Relaxed structures: Mg3Se2Te

Biaxial strain was applied to Mg3Se2Te in the (0001) plane. Positive strain is tensile. Indices refer to the conventional cell of the ordered crystal (P3m1). The atoms and the rest of the lattice relaxed, so that the only stress is the imposed one.

Mg3Se2Te (P3m1), -1.5% biaxial strain in the (0001) plane, relaxed in PBEsol (GPAW):
{"group": "P3m1", "cell": {"a": 4.266, "c": 21.278}, "sites": [["Mg", "1a", 0, 0, 0.005], ["Mg", "1a", 0, 0, 0.3206], ["Mg", "1a", 0, 0, 0.6627], ["Mg", "1c", "2/3", "1/3", 0.163], ["Mg", "1c", "2/3", "1/3", 0.505], ["Mg", "1c", "2/3", "1/3", 0.8471], ["Se", "1a", 0, 0, 0.1258], ["Se", "1c", "2/3", "1/3", 0.2837], ["Se", "1c", "2/3", "1/3", 0.6258], ["Se", "1c", "2/3", "1/3", 0.9679], ["Te", "1a", 0, 0, 0.4515], ["Te", "1a", 0, 0, 0.7936]]}

Mg3Se2Te (P3m1), -0.75% biaxial strain in the (0001) plane, relaxed in PBEsol (GPAW):
{"group": "P3m1", "cell": {"a": 4.298, "c": 21.125}, "sites": [["Mg", "1a", 0, 0, 0.0046], ["Mg", "1a", 0, 0, 0.3199], ["Mg", "1a", 0, 0, 0.6621], ["Mg", "1c", "2/3", "1/3", 0.1624], ["Mg", "1c", "2/3", "1/3", 0.5046], ["Mg", "1c", "2/3", "1/3", 0.8468], ["Se", "1a", 0, 0, 0.1264], ["Se", "1c", "2/3", "1/3", 0.2841], ["Se", "1c", "2/3", "1/3", 0.6263], ["Se", "1c", "2/3", "1/3", 0.9685], ["Te", "1a", 0, 0, 0.4519], ["Te", "1a", 0, 0, 0.7941]]}

Mg3Se2Te (P3m1), +0.75% biaxial strain in the (0001) plane, relaxed in PBEsol (GPAW):
{"group": "P3m1", "cell": {"a": 4.363, "c": 20.803}, "sites": [["Mg", "1a", 0, 0, 0.0038], ["Mg", "1a", 0, 0, 0.3182], ["Mg", "1a", 0, 0, 0.6608], ["Mg", "1c", "2/3", "1/3", 0.1612], ["Mg", "1c", "2/3", "1/3", 0.5036], ["Mg", "1c", "2/3", "1/3", 0.8462], ["Se", "1a", 0, 0, 0.1275], ["Se", "1c", "2/3", "1/3", 0.285], ["Se", "1c", "2/3", "1/3", 0.6274], ["Se", "1c", "2/3", "1/3", 0.97], ["Te", "1a", 0, 0, 0.4528], ["Te", "1a", 0, 0, 0.7954]]}

Mg3Se2Te (P3m1), +1.5% biaxial strain in the (0001) plane, relaxed in PBEsol (GPAW):
{"group": "P3m1", "cell": {"a": 4.396, "c": 20.631}, "sites": [["Mg", "1a", 0, 0, 0.0034], ["Mg", "1a", 0, 0, 0.3173], ["Mg", "1a", 0, 0, 0.6601], ["Mg", "1c", "2/3", "1/3", 0.1606], ["Mg", "1c", "2/3", "1/3", 0.5031], ["Mg", "1c", "2/3", "1/3", 0.8459], ["Se", "1a", 0, 0, 0.1282], ["Se", "1c", "2/3", "1/3", 0.2854], ["Se", "1c", "2/3", "1/3", 0.6279], ["Se", "1c", "2/3", "1/3", 0.9708], ["Te", "1a", 0, 0, 0.4532], ["Te", "1a", 0, 0, 0.796]]}

Mg3Se2Te (P3m1), +1.5% biaxial strain in the (0001) plane, other dimensions held, relaxed in PBEsol (GPAW):
{"group": "P3m1", "cell": {"a": 4.396, "c": 20.967}, "sites": [["Mg", "1a", 0, 0, 0.0039], ["Mg", "1a", 0, 0, 0.3185], ["Mg", "1a", 0, 0, 0.661], ["Mg", "1c", "2/3", "1/3", 0.1613], ["Mg", "1c", "2/3", "1/3", 0.5035], ["Mg", "1c", "2/3", "1/3", 0.846], ["Se", "1a", 0, 0, 0.1274], ["Se", "1c", "2/3", "1/3", 0.2849], ["Se", "1c", "2/3", "1/3", 0.6271], ["Se", "1c", "2/3", "1/3", 0.9696], ["Te", "1a", 0, 0, 0.453], ["Te", "1a", 0, 0, 0.7955]]}
